Relaxed structures: Lu2CN2O2

In Lu2CN2O2, every Lu atom was replaced by Y or La. Each began in the structure of Lu2CN2O2, and the atoms and the lattice relaxed within its symmetry.

Lu2CN2O2 (P-3m1), relaxed in r2SCAN (our DFT code):
{"group": "P-3m1", "cell": {"a": 3.614, "c": 8.098}, "sites": [["C", "1a", 0, 0, 0], ["Lu", "2d", "1/3", "2/3", 0.3238], ["N", "2c", 0, 0, 0.1515], ["O", "2d", "1/3", "2/3", 0.6026]]}

Y2CN2O2 (P-3m1), relaxed in TM (VASP):
{"group": "P-3m1", "cell": {"a": 3.699, "c": 8.198}, "sites": [["C", "1a", 0, 0, 0], ["N", "2c", 0, 0, 0.1507], ["O", "2d", "1/3", "2/3", 0.6032], ["Y", "2d", "1/3", "2/3", 0.3223]]}

La2CN2O2 (P-3m1), relaxed in r2SCAN (our DFT code):
{"group": "P-3m1", "cell": {"a": 3.999, "c": 8.404}, "sites": [["C", "1a", 0, 0, 0], ["La", "2d", "1/3", "2/3", 0.3173], ["N", "2c", 0, 0, 0.1462], ["O", "2d", "1/3", "2/3", 0.6034]]}

La2CN2O2 (P-3m1), relaxed in TM (VASP):
{"group": "P-3m1", "cell": {"a": 3.985, "c": 8.39}, "sites": [["C", "1a", 0, 0, 0], ["La", "2d", "1/3", "2/3", 0.3173], ["N", "2c", 0, 0, 0.1475], ["O", "2d", "1/3", "2/3", 0.6033]]}

Y2CN2O2 (P-3m1), held on the lattice of Lu2CN2O2, relaxed in r2SCAN (our DFT code):
{"group": "P-3m1", "cell": {"a": 3.614, "c": 8.098}, "sites": [["C", "1a", 0, 0, 0], ["N", "2c", 0, 0, 0.1507], ["O", "2d", "1/3", "2/3", 0.6027], ["Y", "2d", "1/3", "2/3", 0.3208]]}

Y2CN2O2 (P-3m1), held on the lattice of Lu2CN2O2, relaxed in PBEsol (VASP):
{"group": "P-3m1", "cell": {"a": 3.608, "c": 8.069}, "sites": [["C", "1a", 0, 0, 0], ["N", "2c", 0, 0, 0.1523], ["O", "2d", "1/3", "2/3", 0.6024], ["Y", "2d", "1/3", "2/3", 0.3215]]}

Y2CN2O2 (P-3m1), held on the lattice of Lu2CN2O2, relaxed in TM (VASP):
{"group": "P-3m1", "cell": {"a": 3.612, "c": 8.133}, "sites": [["C", "1a", 0, 0, 0], ["N", "2c", 0, 0, 0.1512], ["O", "2d", "1/3", "2/3", 0.6025], ["Y", "2d", "1/3", "2/3", 0.3206]]}
